Crystal record: Gd2GeSi3 (Pnma)

The starting structure is that of BaSi2 (Pnma), with Ba replaced by Gd, and the Si on one of its sites replaced by Ge.

Method
VASP relaxed the atoms and the lattice in PBE+U, with PBE PAW potentials (Si, Ge_d, Gd), a 520 eV cutoff, Gaussian smearing of 0.1 eV, U = 6 eV on Gd f and 3×5×3 k-points along the computed cell's own vectors. The spins are collinear and spin–orbit coupling is left out, so no moment has an orbital part. An atom's moment is the part within a sphere round it, so the atoms' moments needn't add up to the cell's. In a test, a search of spin orders like the one below ended with antiparallel spins for three in four known antiferromagnets, and with parallel ones for seven in eight ferromagnets.

Computing times, on virtual CPUs of a shared server
Method | k-points | Work | Runs | Total CPU time
PBE+U (VASP) | 3×5×3 | 1 cell of 24 atoms, relaxed | 8 | 42 h
A total includes any relaxation, mostly from another method's geometry, and further runs for band edges, spin states, other properties or references, whose cells and meshes can differ.

The atoms moved far, or the cell changed much in shape, as it relaxed. So its bonds may not be those of the starting structure. The PBE+U formation energy is against the pure elements, each relaxed by the same method, and has no fitted corrections. In a test on known compounds, such values lay typically 0.05 eV per atom from measured enthalpies, and over 0.18 in one case of ten. It doesn't show whether the crystal is stable against other compounds.

Results
Net spin moment of the 24-atom cell: PBE+U gives 0.00 μB
Formation energy: PBE+U gives −0.475 eV/atom
Volume: PBE+U gives 20.81 Å³ per atom

In PBE+U the state given has antiparallel spins that cancel, and no gap or one of under 0.1 eV. Its spins started with sizes of 7 μB on Gd. The crystal was first relaxed from a start with parallel spins, and two other patterns of signs were then tried at that geometry. The lower lay 7 meV per atom of Gd below the first state, so it was relaxed in its turn and is the one given. The first had parallel spins, with a net moment of 56.78 μB for this cell. So small a difference leaves the true order open. The relaxation kept the symmetry of the atoms and their starting spins. Any distortions of under 0.02 Å were then averaged out.

Structure
The crystal is orthorhombic (Pnma). Its 24-atom cell in fractional coordinates:
a, b, c = 8.609, 6.097, 9.513 Å; α, β, γ = 90°, 90°, 90°
Si 0.8024 0.5517 0.1772
Si 0.1976 0.0517 0.8228
Si 0.3024 0.9483 0.3228
Si 0.6976 0.4483 0.6772
Si 0.1976 0.4483 0.8228
Si 0.8024 0.9483 0.1772
Si 0.6976 0.0517 0.6772
Si 0.3024 0.5517 0.3228
Si 0.9793 0.75 0.3449
Si 0.0207 0.25 0.6551
Si 0.4793 0.75 0.1551
Si 0.5207 0.25 0.8449
Ge 0.3072 0.75 0.5538
Ge 0.6928 0.25 0.4462
Ge 0.8072 0.75 0.9462
Ge 0.1928 0.25 0.0538
Gd 0.8711 0.25 0.9313
Gd 0.1289 0.75 0.0687
Gd 0.3711 0.25 0.5687
Gd 0.6289 0.75 0.4313
Gd 0.0183 0.25 0.3327
Gd 0.9817 0.75 0.6673
Gd 0.5183 0.25 0.1673
Gd 0.4817 0.75 0.8327

Spin moments in μB, in the same order of atoms:
PBE+U: 0.00 0.00 0.00 0.00 0.00 0.00 0.00 0.00 0.01 −0.01 −0.01 0.01 0.01 −0.01 −0.01 0.01 6.91 −6.91 −6.91 6.91 6.91 −6.91 −6.91 6.91